Monoclinic Co2Pt3 from first principles

Co2Pt3 was modelled from Fe2Ni3 (C2/m) by replacing Fe by Co, then replacing Ni by Pt.

Our DFT code relaxed the cell in PBEsol, with our DFT code's soft PAW datasets, plane waves to 420 eV, Gaussian smearing of 0.1 eV. That geometry also served for r2SCAN (VASP) and MS0 (VASP). A copy was also relaxed with the machine-learned potential MACE-MPA-0.

Computing times, on virtual CPUs of a shared AMD EPYC server
Method | k-points | One run
PBEsol (our DFT code) | 13×13×10 | 98 s on 2 CPUs
r2SCAN (VASP) | 13×13×10 | not given
MS0 (VASP) | 13×13×10 | not given
MACE-MPA-0 | n/a | under 1 s on 1 CPU
PBEsol+DMFT (w2dynamics) | 10×10×10 | not given
One run is the wall time to compute the 5-atom cell from scratch, at fixed geometry with those k-points, plus any analysis of its bands, orbitals and charges, which differs between methods. DMFT's k-points and times are for primitive cells, which can have fewer atoms, and one run covers its bands and all the iterations of its loop.

MS0 is the first meta-GGA “made simple”. The density of states is a broadened average over interpolated bands, and can be 20% or more from the value at the Fermi level itself. Bulk Co2Pt3 was computed with parallel spins. At its relaxed geometry under PBEsol, the lower of two antiparallel starts ends about 80 meV per magnetic atom higher, and no other order was tried.

data_Co2Pt3
_symmetry_space_group_name_H-M 'C2/m'
_symmetry_Int_Tables_number 12
_cell_length_a 8.422
_cell_length_b 3.771
_cell_length_c 5.93
_cell_angle_alpha 90
_cell_angle_beta 134.51
_cell_angle_gamma 90
loop_
_atom_site_label
_atom_site_fract_x
_atom_site_fract_y
_atom_site_fract_z
Co1 0.3979 0 0.2003
Pt1 0 0 0
Pt2 0.1998 0 0.6109

At 0 K, PBEsol finds no imaginary vibration at the zone centre.

Property | Method and value
Formation energy (eV/atom) | PBEsol gives −0.047, MACE-MPA-0 gives −0.071
Spin moment per atom (μB) | PBEsol gives 0.96, r2SCAN gives 1.02, MS0 gives 1.00
Volume per atom (Å³) | PBEsol gives 13.43, MACE-MPA-0 gives 14.04
Bulk modulus (GPa) | MACE-MPA-0 gives 246
Density of states at E_F (states/eV per atom) | PBEsol gives 1.09, r2SCAN gives 0.79, MS0 gives 0.58
Highest phonon at Γ (cm⁻¹) | PBEsol gives 219, MACE-MPA-0 gives 198

It has no band gap in PBEsol, and the states at the Fermi level are mainly Co d and Pt d. The hybrid HSE06 in our DFT code has no result, as it relaxes the parent to another structure. Dynamical mean-field theory (PBEsol+DMFT in w2dynamics; U = 7.3 eV and J = 0.88 eV on Co d) describes the paramagnet at 600 K. Such results depend on U and J. The paramagnet is a metal whose quasiparticles are damped, so its mass enhancement is rough. It has a mass enhancement of 2.6 and unscreened d moments of up to 1.3 μB.